Orthorhombic NaLa4CoO8 from first principles

The starting structure is that of LiLa4CoO8 (Cmmm), with Li replaced by Na.

Method
VASP relaxed the atoms and the lattice in PBE+U, with PBE PAW potentials (O, Na_pv, Co, La), a 520 eV cutoff, Gaussian smearing of 0.05 eV, U = 3.32 eV on Co d and 4×3×3 k-points along the computed cell's own vectors. r2SCAN was run once at that geometry, with no U, from the same starting spins. The spins are collinear and spin–orbit coupling is left out, so no moment has an orbital part. An atom's moment is the part within a sphere round it, so the atoms' moments needn't add up to the cell's. In a test, such moments on V to Ni lay typically 0.2 to 0.4 μB from measured ordered moments. In a test, a search of spin orders like the one below ended with antiparallel spins for three in four known antiferromagnets, and with parallel ones for seven in eight ferromagnets.

Computing times, on virtual CPUs of a shared Intel Xeon server
Method | k-points | Work | Runs | Total CPU time
PBE+U (VASP) | 4×3×3 | 1 cell of 28 atoms, relaxed | 14 | 16 h
r2SCAN (VASP) | 4×3×3 | 1 cell of 28 atoms, fixed geometry | 1 | 2.5 h
A total includes any relaxation, mostly from another method's geometry, and further runs for band edges, spin states, other properties or references, whose cells and meshes can differ.

A machine-learned potential finds that the relaxed structure, once disturbed, distorts and gains about 25 meV per atom or more. The PBE+U formation energy is against the pure elements, each relaxed by the same method but with no U on Co. It includes the fitted corrections of Wang et al. (2021) that the Materials Project uses: −0.687 eV for each O and −1.638 eV for each Co. In a test on known compounds, such values lay typically 0.05 eV per atom from measured enthalpies, and over 0.18 in one case of ten. It doesn't show whether the crystal is stable against other compounds.

Results
Property | Method and value
Net spin moment of the 28-atom cell | PBE+U gives 0.00 μB, r2SCAN gives 0.00 μB
Formation energy | PBE+U gives −3.118 eV/atom
Volume | PBE+U gives 13.94 Å³ per atom

In PBE+U the state given has antiparallel spins that cancel, and a gap at the computed k-points. Its spins started with sizes of 0.6 μB on Co. The cell was doubled to hold this order. The crystal was first relaxed from a start with parallel spins, and two other patterns of signs were then tried at that geometry. The lower lay 4 meV per atom of Co below the first state, so it was relaxed in its turn and is the one given. The first had parallel spins, with a net moment of 4.00 μB for this cell. So small a difference leaves the true order open. The relaxation kept the symmetry of the atoms and their starting spins. Any distortions of under 0.02 Å were then averaged out. r2SCAN reached another spin state than PBE+U did.

Structure
The crystal is orthorhombic (Cmmm). Its 28-atom cell in fractional coordinates:
a, b, c = 6.982, 7.799, 7.799 Å; α, β, γ = 90.12°, 73.82°, 73.82°
O 0.6315 0.5921 0.0921
O 0.3685 0.4079 0.9079
O 0.3669 0.9083 0.9083
O 0.6331 0.5917 0.5917
O 0 0.5005 0.7345
O 0 0.7655 0.9995
O 0 0.4995 0.2655
O 0 0.2345 0.0005
O 0.6315 0.0921 0.5921
O 0.3685 0.9079 0.4079
O 0.3669 0.4083 0.4083
O 0.6331 0.0917 0.0917
O 0 0.0005 0.2345
O 0 0.2655 0.4995
O 0 0.9995 0.7655
O 0 0.7345 0.5005
Na 0 0.5 0
Na 0 0 0.5
Co 0 0 0
Co 0 0.5 0.5
La 0.2763 0.6809 0.6809
La 0.7237 0.8191 0.8191
La 0.7231 0.3192 0.8192
La 0.2769 0.6808 0.1808
La 0.2763 0.1809 0.1809
La 0.7237 0.3191 0.3191
La 0.7231 0.8192 0.3192
La 0.2769 0.1808 0.6808

Spin moments in μB, in the same order of atoms:
PBE+U: 0.00 0.00 0.05 −0.05 0.00 0.00 0.00 0.00 0.00 0.00 −0.05 0.05 0.00 0.00 0.00 0.00 0.00 0.00 1.83 −1.83 −0.01 0.01 0.00 0.00 0.01 −0.01 0.00 0.00
r2SCAN: 0.00 0.00 0.00 0.00 0.00 0.00 0.00 0.00 0.00 0.00 0.00 0.00 0.00 0.00 0.00 0.00 0.00 0.00 0.00 0.00 0.00 0.00 0.00 0.00 0.00 0.00 0.00 0.00